Relaxed structures: CuCr4VS8

Biaxial strain was applied to CuCr4VS8 in the (001) plane. Positive strain is tensile. The atoms and the rest of the lattice relaxed, so that the only stress is the imposed one.

CuCr4VS8 (F-43m), -3% biaxial strain in the (001) plane, spin-polarized, not the ground state, relaxed in PBE (VASP):
{"group": "I-4m2", "cell": {"a": 6.833, "c": 10.264}, "sites": [["Cr", "8i", 0, 0.2455, 0.6211], ["Cu", "2c", 0, 0.5, 0.25], ["S", "8i", 0, 0.2395, 0.3893], ["S", "8i", 0, 0.2589, 0.8595], ["V", "2a", 0, 0, 0]]}

CuCr4VS8 (F-43m), -1.5% biaxial strain in the (001) plane, spin-polarized, not the ground state, relaxed in PBE (VASP):
{"group": "I-4m2", "cell": {"a": 6.939, "c": 10.113}, "sites": [["Cr", "8i", 0, 0.2447, 0.6215], ["Cu", "2c", 0, 0.5, 0.25], ["S", "8i", 0, 0.2358, 0.3867], ["S", "8i", 0, 0.263, 0.863], ["V", "2a", 0, 0, 0]]}

CuCr4VS8 (F-43m), +1.5% biaxial strain in the (001) plane, spin-polarized, not the ground state, relaxed in PBE (VASP):
{"group": "I-4m2", "cell": {"a": 7.15, "c": 9.809}, "sites": [["Cr", "8i", 0, 0.2433, 0.6225], ["Cu", "2c", 0, 0.5, 0.25], ["S", "8i", 0, 0.2285, 0.3811], ["S", "8i", 0, 0.2705, 0.8701], ["V", "2a", 0, 0, 0]]}

CuCr4VS8 (F-43m), +3% biaxial strain in the (001) plane, spin-polarized, not the ground state, relaxed in PBE (VASP):
{"group": "I-4m2", "cell": {"a": 7.256, "c": 9.652}, "sites": [["Cr", "8i", 0, 0.2427, 0.3771], ["Cu", "2d", 0, 0.5, 0.75], ["S", "8i", 0, 0.2249, 0.622], ["S", "8i", 0, 0.2738, 0.1263], ["V", "2a", 0, 0, 0]]}

CuCr4VS8 (F-43m), +3% biaxial strain in the (001) plane, other dimensions held, spin-polarized, not the ground state, relaxed in PBE (VASP):
{"group": "I-4m2", "cell": {"a": 7.256, "c": 9.962}, "sites": [["Cr", "8i", 0, 0.2427, 0.3779], ["Cu", "2d", 0, 0.5, 0.75], ["S", "8i", 0, 0.2268, 0.6177], ["S", "8i", 0, 0.2703, 0.1306], ["V", "2a", 0, 0, 0]]}
